Relaxed structures: Zn2PBr

A second layer was laid on a sheet of Zn2PBr, in different stackings. The atoms and the in-plane lattice relaxed, and the threefold axis kept the layers from sliding.

A sheet of Zn2PBr, relaxed in PBE+D3(BJ) (GPAW):
4
Lattice="3.9802 0 0 -1.9901 3.4469 0 0 0 16.6311" pbc="T T F"
Br 0 2.298 6.478
Zn 1.99 1.149 7.783
P 1.99 1.149 10.043
Zn 0 0 10.11

A sheet of Zn2PBr, two layers, parallel, Br over Br, relaxed in PBE+D3(BJ) (GPAW):
8
Lattice="3.9777 0 0 -1.9889 3.4448 0 0 0 23.2632" pbc="T T F"
Br 1.989 1.148 6.44
Zn 0 0 7.742
P 0 0 10.002
Zn 0 2.297 10.089
Br 1.989 1.148 13.197
Zn 0 0 14.492
P 0 0 16.752
Zn 0 2.297 16.816

A sheet of Zn2PBr, two layers, parallel, Br over Zn, relaxed in PBE+D3(BJ) (GPAW):
8
Lattice="3.9804 0 0 -1.9902 3.4471 0 0 0 23.9632" pbc="T T F"
Br 1.99 1.149 6.754
Zn 0 0 8.053
P 0 0 10.31
Zn 0 2.298 10.42
Br 0 2.298 13.587
Zn 1.99 1.149 14.873
P 1.99 1.149 17.134
Zn 0 0 17.198

A sheet of Zn2PBr, two layers, turned 180°, Br over P, relaxed in PBE+D3(BJ) (GPAW):
8
Lattice="3.9759 0 0 -1.988 3.4432 0 0 0 23.9632" pbc="T T F"
Br 1.988 1.148 6.546
Zn 0 0 7.85
P 0 0 10.111
Zn 0 2.295 10.2
Br 0 0 13.785
Zn 1.988 1.148 15.084
P 1.988 1.148 17.344
Zn 0 2.295 17.407

A sheet of Zn2PBr, two layers, turned 180°, Br over Zn, relaxed in PBE+D3(BJ) (GPAW):
8
Lattice="3.9803 0 0 -1.9901 3.447 0 0 0 23.9632" pbc="T T F"
Br 1.99 1.149 6.751
Zn 0 0 8.05
P 0 0 10.307
Zn 0 2.298 10.416
Br 0 2.298 13.591
Zn 0 0 14.876
P 0 0 17.137
Zn 1.99 1.149 17.201
